Relaxed structures: GeSiS4

In GeSiS4, one Ge atom in 5 was replaced by B or Ga. All runs used one cell of 30 atoms, in which the atoms and the lattice relaxed.

B substituting for Ge in GeSiS4 (I-4), 1 in 5, spin-polarized, relaxed in PBE (GPAW):
{"group": "I-4", "cell": {"a": 12.568, "c": 8.882}, "sites": [["B", "2a", 0, 0, 0], ["Ge", "8g", 0.1019, 0.7018, 0.504], ["S", "8g", 0.036, 0.8751, 0.8818], ["S", "8g", 0.0443, 0.3309, 0.6456], ["S", "8g", 0.0504, 0.3624, 0.1248], ["S", "8g", 0.0562, 0.8477, 0.3712], ["S", "8g", 0.2382, 0.2435, 0.8768], ["Si", "2c", 0, 0.5, 0.25], ["Si", "8g", 0.0978, 0.1893, 0.7601]]}

Ga substituting for Ge in GeSiS4 (I-4), 1 in 5, spin-polarized, relaxed in PBE (GPAW):
{"group": "I-4", "cell": {"a": 12.658, "c": 9.047}, "sites": [["Ga", "2a", 0, 0, 0], ["Ge", "8g", 0.0992, 0.3003, 0.4988], ["S", "8g", 0.038, 0.1533, 0.8685], ["S", "8g", 0.0515, 0.6379, 0.131], ["S", "8g", 0.0517, 0.6611, 0.6206], ["S", "8g", 0.0641, 0.1509, 0.3701], ["S", "8g", 0.2354, 0.7472, 0.8696], ["Si", "2c", 0, 0.5, 0.25], ["Si", "8g", 0.0973, 0.7977, 0.7481]]}
